Relaxed structures: HfTi3C2N2

One point defect at a time was put into HfTi3C2N2: C vacancy (next to 6 Ti); N vacancy (site 1 of 2); Hf vacancy. The perfect cell has 32 atoms. Its lattice was held, and the atoms relaxed.

A neutral C vacancy (next to 6 Ti) in HfTi3C2N2 (Pmm2), 32-atom cell, relaxed in PBEsol (VASP):
{"group": "Fmm2", "cell": {"a": 8.635, "b": 12.296, "c": 12.316}, "sites": [["C", "4a", 0, 0, 0.7504], ["C", "8c", 0, 0.2489, 0.2509], ["C", "16e", 0.2475, 0.1242, 0.1302], ["Hf", "8b", 0.25, 0.25, 0.4996], ["Hf", "8d", 0.2498, 0, 0.0016], ["N", "4a", 0, 0, 0.4949], ["N", "4a", 0, 0, 0.9996], ["N", "8c", 0, 0.2496, 0.999], ["N", "16e", 0.2475, 0.1237, 0.3714], ["Ti", "8b", 0.25, 0.25, 0.2488], ["Ti", "8c", 0, 0.1252, 0.8701], ["Ti", "8c", 0, 0.1253, 0.6288], ["Ti", "8c", 0, 0.133, 0.3777], ["Ti", "8c", 0, 0.1334, 0.1217], ["Ti", "8d", 0.2379, 0, 0.7506]]}

A neutral N vacancy (site 1 of 2) in HfTi3C2N2 (Pmm2), 32-atom cell, relaxed in PBEsol (VASP):
{"group": "Fmm2", "cell": {"a": 8.635, "b": 12.296, "c": 12.316}, "sites": [["C", "4a", 0, 0, 0.2538], ["C", "4a", 0, 0, 0.7562], ["C", "8c", 0, 0.2493, 0.2536], ["C", "16e", 0.2483, 0.1244, 0.8769], ["Hf", "8c", 0, 0.1251, 0.6256], ["Hf", "8c", 0, 0.1265, 0.1279], ["N", "4a", 0, 0, 0.497], ["N", "8c", 0, 0.2488, 0.997], ["N", "16e", 0.2493, 0.1248, 0.1226], ["Ti", "8b", 0.25, 0.25, 0.2527], ["Ti", "8b", 0.25, 0.25, 0.4933], ["Ti", "8c", 0, 0.1248, 0.3745], ["Ti", "8c", 0, 0.1311, 0.8707], ["Ti", "8d", 0.2362, 0, 0.497], ["Ti", "8d", 0.2492, 0, 0.7566]]}

A neutral Hf vacancy in HfTi3C2N2 (Pmm2), 32-atom cell, relaxed in PBEsol (VASP):
{"group": "Fmm2", "cell": {"a": 8.635, "b": 12.296, "c": 12.316}, "sites": [["C", "8b", 0.25, 0.25, 0.0015], ["C", "8c", 0, 0.1257, 0.8787], ["C", "8c", 0, 0.126, 0.3827], ["C", "8d", 0.2497, 0, 0.0009], ["Hf", "4a", 0, 0, 0.75], ["Hf", "8c", 0, 0.2446, 0.2502], ["N", "8b", 0.25, 0.25, 0.2486], ["N", "8c", 0, 0.1252, 0.6234], ["N", "8c", 0, 0.1287, 0.117], ["N", "8d", 0.247, 0, 0.7472], ["Ti", "4a", 0, 0, 0.0027], ["Ti", "4a", 0, 0, 0.4978], ["Ti", "8c", 0, 0.2491, 0.4992], ["Ti", "16e", 0.2432, 0.1219, 0.1235], ["Ti", "16e", 0.2459, 0.1222, 0.3765]]}
